Tetragonal Cs2LiOCl from first principles

Cs2LiOCl was derived from Na2LiOCl (P4/mmm) by replacing Na by Cs.

Structure relaxed by r2SCAN in the program VASP. Also run on that structure: the hybrid HSE06 (VASP). Relaxed separately: PBEsol (VASP) and the machine-learned potential PET-MAD-S 1.6.

Computing times, on virtual CPUs of a shared Intel Xeon server
Method | k-points | One run
r2SCAN (VASP) | 5×5×6 | not given
PBEsol (VASP) | 5×5×6 | not given
rSCAN (Quantum ESPRESSO) | 5×5×6 | 3.9 min on 2 CPUs
MS0 (VASP) | 5×5×6 | not given
HSE06 (VASP) | 3×3×4 | not given
HSE12s (VASP) | 3×3×4 | not given
PET-MAD-S 1.6 | n/a | under 1 s on 1 CPU
One run is the wall time to compute the 5-atom cell from scratch, at fixed geometry with those k-points, plus any analysis of its bands, orbitals and charges, which differs between methods.

The cell's proportions changed by 29% as it relaxed.

data_Cs2LiOCl
_symmetry_space_group_name_H-M 'P4/mmm'
_symmetry_Int_Tables_number 123
_cell_length_a 6.079
_cell_length_b 6.079
_cell_length_c 3.736
_cell_angle_alpha 90
_cell_angle_beta 90
_cell_angle_gamma 90
loop_
_atom_site_label
_atom_site_fract_x
_atom_site_fract_y
_atom_site_fract_z
Li1 0 0 0
O1 0 0 0.5
Cs1 0 0.5 0.5
Cl1 0.5 0.5 0

Cs has 4 Cl at 3.57 and 2 O at 3.04 Å.

At 0 K, PBEsol finds it unstable, with imaginary vibration at the zone centre (down to 38i cm⁻¹), though PBEsol in the program Quantum ESPRESSO finds no imaginary vibration at the zone centre.

Property | Method and value
Band gap (eV) | r2SCAN gives 2.44, HSE06 gives 3.23, PBEsol gives 1.90
Formation energy (eV/atom) | r2SCAN gives −1.728, PBEsol gives −1.582
Volume per atom (Å³) | r2SCAN gives 27.61, PBEsol gives 26.64, PET-MAD-S 1.6 gives 27.16
Bulk modulus (GPa) | PBEsol gives 26, PET-MAD-S 1.6 gives 26
Harmonic-mean electron mass (m_e) | r2SCAN gives 0.415, PBEsol gives 0.388
Long-wavelength refractive index | PBEsol gives 1.79

In r2SCAN the gap is indirect; the valence edge is mainly O p; the conduction edge is mainly Cs s and Cs d.